Crystal record: HfTi3SiC2 (Cmcm)

This crystal was built from Zr4SiC2 (Cmcm) by replacing 25% of the Zr by Hf in an ordered pattern, then replacing Zr by Ti.

r2SCAN: meta-GGA DFT (our DFT code), gave the structure
HSE06: hybrid DFT (our DFT code), relaxed for itself
PBEsol: plane-wave DFT (our DFT code), relaxed for itself

Computing times, on virtual CPUs of a shared AMD EPYC server
Method | k-points | One run
r2SCAN (our DFT code) | 10×10×3 | 98 s on 1 CPU
r2SCAN (GPAW) | 10×10×3 | not given
PBEsol (our DFT code) | 10×10×3 | 64 s on 1 CPU
HSE06 (our DFT code) | 10×10×3 | 73 s on 12 CPUs
One run is the wall time to compute the 14-atom cell from scratch, at fixed geometry with those k-points, plus any analysis of its bands, orbitals and charges, which differs between methods.

The formation energy's elemental references include diamond-cubic C. HSE06 tends to make a metal's bands too wide and its moments too large, so a GGA is often nearer to measurement. The density of states is a broadened average over interpolated bands, and can be 20% or more from the value at the Fermi level itself.

The crystal is orthorhombic (Cmcm). Its primitive cell in fractional coordinates:
a, b, c = 5.462, 5.462, 11.27 Å; α, β, γ = 90°, 90°, 146.14°
C 0.635 0.365 0.0563
C 0.365 0.635 0.9437
C 0.365 0.635 0.5563
C 0.635 0.365 0.4437
Si 0.8749 0.1251 0.25
Si 0.1251 0.8749 0.75
Ti 0 0 0
Ti 0 0 0.5
Ti 0.7388 0.2612 0.6026
Ti 0.2612 0.7388 0.3974
Ti 0.2612 0.7388 0.1026
Ti 0.7388 0.2612 0.8974
Hf 0.5767 0.4233 0.25
Hf 0.4233 0.5767 0.75

Property | Method and value
Formation energy (eV/atom) | r2SCAN gives −0.905, HSE06 gives −0.898, PBEsol gives −0.856
Volume per atom (Å³) | r2SCAN gives 13.38, HSE06 gives 13.24, PBEsol gives 13.10
Bulk modulus (GPa) | PBEsol gives 189
Density of states within 0.4 eV of E_F (states/eV per atom) | r2SCAN gives 0.43, HSE06 gives 0.34, PBEsol gives 0.47
Shear modulus (GPa) | PBEsol gives 116
Debye temperature from elasticity (K) | PBEsol gives 579

It has no band gap in r2SCAN, and the states at the Fermi level are mainly Ti d. It has none in HSE06 either.

At 0 K, PBEsol finds no imaginary vibration at the zone centre.